MnTaF7 (P21/m)

The starting structure is that of PbTaF7 (P21/m), with Pb replaced by Mn.

VASP relaxed the atoms and the lattice in PBE+U, with PBE PAW potentials (F, Mn_pv, Ta_pv), a 520 eV cutoff, Gaussian smearing of 0.05 eV, U = 3.9 eV on Mn d and 4×3×4 k-points along the computed cell's own vectors. r2SCAN was run once at that geometry, with no U, from the same starting spins. The spins are collinear and spin–orbit coupling is left out, so no moment has an orbital part. An atom's moment is the part within a sphere round it, so the atoms' moments needn't add up to the cell's. In a test, such moments on V to Ni lay typically 0.2 to 0.4 μB from measured ordered moments. In a test, a search of spin orders like the one below ended with antiparallel spins for three in four known antiferromagnets, and with parallel ones for seven in eight ferromagnets.

Computing times, on virtual CPUs of a shared server
Method | k-points | Work | Runs | Total CPU time
PBE+U (VASP) | 4×3×4 | 1 cell of 18 atoms, relaxed | 4 | 62 min
r2SCAN (VASP) | 4×3×4 | 1 cell of 18 atoms, fixed geometry | 1 | 50 min
A total includes any relaxation, mostly from another method's geometry, and further runs for band edges, spin states, other properties or references, whose cells and meshes can differ.

The atoms moved far, or the cell changed much in shape, as it relaxed. So its bonds may not be those of the starting structure. The PBE+U formation energy is against the pure elements, each relaxed by the same method but with no U on Mn. It includes the fitted corrections of Wang et al. (2021) that the Materials Project uses: −0.462 eV for each F and −1.668 eV for each Mn. In a test on known compounds, such values lay typically 0.05 eV per atom from measured enthalpies, and over 0.18 in one case of ten. It doesn't show whether the crystal is stable against other compounds.

Property | Method and value
Net spin moment of the 18-atom cell | PBE+U gives 10.00 μB, r2SCAN gives 10.00 μB
Formation energy | PBE+U gives −3.378 eV/atom
Volume | PBE+U gives 13.79 Å³ per atom

In PBE+U the state given has parallel spins, and a gap at the computed k-points. Its spins started with sizes of 5 μB on Mn. The crystal was first relaxed from a start with parallel spins, and one other pattern of signs was then tried at that geometry. The first state is the one given. The other had antiparallel spins that cancel, and lay within 1 meV per atom of Mn of it, above or below. So small a difference leaves the true order open. The relaxation kept the symmetry of the atoms and their starting spins. Any distortions of under 0.02 Å were then averaged out.

The crystal is monoclinic, P21/m (No. 11), with a = 5.406 Å, b = 8.046 Å, c = 5.722 Å, β = 93.9°. These and the sites are of the conventional cell, and the computed one has 18 atoms.

Element | Site | Position | Spin moment in PBE+U (μB) | Spin moment in r2SCAN (μB)
F | 2e | 0.9565, 1/4, 0.0116 | 0.01 | 0.02
F | 4f | 0.2089, 0.5167, 0.2083 | 0.01 | 0.02
F | 4f | 0.3987, 0.1095, 0.6258 | 0.01 | 0.02
F | 2e | 0.1413, 3/4, 0.5070 | 0.01 | 0.02
F | 2e | 0.4901, 1/4, 0.0581 | 0.01 | 0.02
Mn | 2e | 0.2075, 1/4, 0.3198 | 4.70 | 4.65
Ta | 2e | 0.3297, 3/4, 0.2245 | 0.03 | 0.03